Crystal record: TiC3O8 (Cmmm)

This crystal was modelled from SnSi3O8 (Cmmm; itself made from SiO2 by substitution) by replacing Sn by Ti, then replacing Si by C.

Structure relaxed by PBEsol in the program VASP. Also run on that structure: the hybrid HSE06 (VASP). Relaxed separately: the machine-learned potential MACE-MPA-0.

Computing times, on virtual CPUs of a shared server
Method | k-points | One run
PBEsol (VASP) | 6×6×4 | 2 min on 1 CPU
r2SCAN (VASP) | 6×6×4 | 2.9 min on 2 CPUs
HSE06 (VASP) | 3×3×3 | 2.4 min on 6 CPUs
MACE-MPA-0 | n/a | under 1 s on 1 CPU
One run is the wall time to compute the 12-atom cell from scratch, at fixed geometry with those k-points, plus any analysis of its bands, orbitals and charges, which differs between methods.

The cell's proportions changed by 31% as it relaxed. A machine-learned potential finds that this structure, once disturbed, distorts and gains at least 1289 meV per atom. The HSE06 k-mesh misses a band edge, which was reached by a step of 0.11 eV along the PBEsol bands. The formation energy's elemental references include diamond-cubic C.

data_TiC3O8
_symmetry_space_group_name_H-M 'Cmmm'
_symmetry_Int_Tables_number 65
_cell_length_a 6.529
_cell_length_b 6.774
_cell_length_c 4.745
_cell_angle_alpha 90
_cell_angle_beta 90
_cell_angle_gamma 90
loop_
_atom_site_label
_atom_site_fract_x
_atom_site_fract_y
_atom_site_fract_z
O1 0 0.3322 0.2092
O2 0.1518 0 0
O3 0.1588 0 0.5
C1 0 0.5 0
C2 0 0 0.2316
Ti1 0 0.5 0.5

Property | PBEsol | HSE06 | MACE-MPA-0
Band gap (eV) | 0.81 | 2.00 | n/a
Formation energy (eV/atom) | −0.321 | n/a | −0.409
Volume per atom (Å³) | 8.75 | n/a | 10.07
Highest TO phonon at Γ (cm⁻¹) | 1076 | n/a | 1076

In PBEsol the gap is indirect; the valence edge is mainly O p; the conduction edge is mainly C p and O p. In GPAW, PBEsol gives a formation energy of −0.276 eV/atom. Local-orbital PBE in the program CP2K disagrees on the formation energy, giving −0.144 eV/atom.

At 0 K, PBEsol finds it unstable, with imaginary vibration at the zone centre (down to 722i cm⁻¹).